Relaxed structures: NaS

The crystal structure of NaS was changed from P63/mmc to zinc blende, R-3m, NiAs type or P-62m. The composition was held, and the atoms and the lattice relaxed within each structure's symmetry.

NaS (P63/mmc), started as NiAs type, unstable to distortion according to a learned potential, relaxed in PBE (VASP):
{"group": "P6_3/mmc", "cell": {"a": 3.404, "c": 8.191}, "sites": [["Na", "2a", 0, 0, 0], ["S", "2c", "1/3", "2/3", 0.25]]}
